Relaxed structures: Zr2PtNi3Si4

One point defect at a time was put into Zr2PtNi3Si4: Zr-on-Si antisite (site 2 of 3); Zr-on-Ni antisite (5-fold site). The perfect cell has 40 atoms. Its lattice was held, and the atoms relaxed.

A neutral Zr-on-Si antisite (site 2 of 3) in Zr2PtNi3Si4 (P-4m2), 40-atom cell, relaxed in r2SCAN:
{"group": "I-4m2", "cell": {"a": 7.776, "c": 18.671}, "sites": [["Ni", "2c", 0, 0.5, 0.25], ["Ni", "2d", 0, 0.5, 0.75], ["Ni", "4e", 0, 0, 0.2513], ["Ni", "8i", 0, 0.2487, 0.5606], ["Ni", "8i", 0, 0.2656, 0.0649], ["Pt", "8h", 0.2499, 0.2501, 0.75], ["Si", "2b", 0, 0, 0.5], ["Si", "4f", 0, 0.5, 0.5012], ["Si", "8g", 0.2498, 0.2498, 0], ["Si", "8i", 0, 0.2458, 0.6778], ["Si", "8i", 0, 0.2483, 0.1792], ["Zr", "2a", 0, 0, 0], ["Zr", "8i", 0, 0.2481, 0.3802], ["Zr", "8i", 0, 0.2631, 0.878]]}

A neutral Zr-on-Si antisite (site 2 of 3) in Zr2PtNi3Si4 (P-4m2), 40-atom cell, relaxed in PBEsol:
{"group": "I-4m2", "cell": {"a": 7.75, "c": 18.594}, "sites": [["Ni", "2c", 0, 0.5, 0.25], ["Ni", "2d", 0, 0.5, 0.75], ["Ni", "4e", 0, 0, 0.2511], ["Ni", "8i", 0, 0.2487, 0.5606], ["Ni", "8i", 0, 0.2657, 0.0649], ["Pt", "8h", 0.2497, 0.2503, 0.75], ["Si", "2b", 0, 0, 0.5], ["Si", "4f", 0, 0.5, 0.5016], ["Si", "8g", 0.2494, 0.2494, 0], ["Si", "8i", 0, 0.2462, 0.6776], ["Si", "8i", 0, 0.2482, 0.1792], ["Zr", "2a", 0, 0, 0], ["Zr", "8i", 0, 0.2483, 0.3799], ["Zr", "8i", 0, 0.2617, 0.878]]}

A neutral Zr-on-Ni antisite (5-fold site) in Zr2PtNi3Si4 (P-4m2), 40-atom cell, relaxed in r2SCAN:
40
Lattice="0 7.7758 0 -7.7758 0 0 -3.8879 -3.8879 9.3356" pbc="T T T"
Ni -7.776 0.017 0.031
Pt -5.851 1.944 0.005
Pt -1.925 1.944 0.005
Ni -7.776 3.871 0.031
Pt -5.774 5.832 0.041
Pt -2.002 5.832 0.041
Ni -3.888 -0.011 0.073
Ni -3.888 3.899 0.073
Si -5.827 0.003 1.372
Si -1.948 0.003 1.372
Si -5.827 3.885 1.372
Si -1.948 3.885 1.372
Zr -7.776 1.944 2.304
Zr -3.888 1.944 2.275
Zr -7.776 5.832 2.271
Zr -3.888 5.832 2.501
Ni -5.849 0.023 3.571
Ni -1.927 0.023 3.571
Ni -5.849 3.865 3.571
Ni -1.927 3.865 3.571
Si -7.776 -0.391 4.531
Si -7.776 4.279 4.531
Si -5.432 1.944 4.551
Si -2.344 1.944 4.551
Si -9.717 -1.944 4.701
Si -5.834 -1.944 4.701
Si -3.888 0.006 4.708
Si -3.888 3.882 4.708
Zr -7.776 1.944 5.284
Ni -3.888 -1.944 5.795
Ni -7.776 -1.944 6.004
Ni -3.888 1.944 6.037
Zr -9.749 -0.009 6.938
Zr -5.803 -0.009 6.938
Zr -9.749 3.897 6.938
Zr -5.803 3.897 6.938
Si -7.776 1.944 7.858
Si -3.888 -1.944 7.973
Si -7.776 -1.944 8.108
Si -3.888 1.944 8.152

A neutral Zr-on-Ni antisite (5-fold site) in Zr2PtNi3Si4 (P-4m2), 40-atom cell, relaxed in PBEsol:
40
Lattice="0 7.7504 0 -7.7504 0 0 -3.8752 -3.8752 9.297" pbc="T T T"
Ni -7.75 0.018 0.031
Pt -5.832 1.938 0.007
Pt -1.918 1.938 0.007
Ni -7.75 3.857 0.031
Pt -5.754 5.813 0.038
Pt -1.996 5.813 0.038
Ni -3.875 -0.012 0.065
Ni -3.875 3.887 0.065
Si -5.809 0.002 1.368
Si -1.942 0.002 1.368
Si -5.809 3.873 1.368
Si -1.942 3.873 1.368
Zr -7.75 1.938 2.307
Zr -3.875 1.938 2.264
Zr -7.75 5.813 2.26
Zr -3.875 5.813 2.483
Ni -5.825 0.019 3.553
Ni -1.925 0.019 3.553
Ni -5.825 3.856 3.553
Ni -1.925 3.856 3.553
Si -7.75 -0.381 4.504
Si -5.421 1.938 4.525
Si -2.329 1.938 4.525
Si -7.75 4.256 4.504
Si -9.69 -1.938 4.686
Si -5.811 -1.938 4.686
Si -3.875 0.002 4.694
Si -3.875 3.873 4.694
Zr -7.75 1.938 5.277
Ni -3.875 -1.938 5.78
Ni -7.75 -1.938 5.975
Ni -3.875 1.938 6.011
Zr -9.714 -0.009 6.913
Zr -5.787 -0.009 6.913
Zr -9.714 3.884 6.913
Zr -5.787 3.884 6.913
Si -7.75 1.938 7.826
Si -3.875 -1.938 7.941
Si -7.75 -1.938 8.073
Si -3.875 1.938 8.119
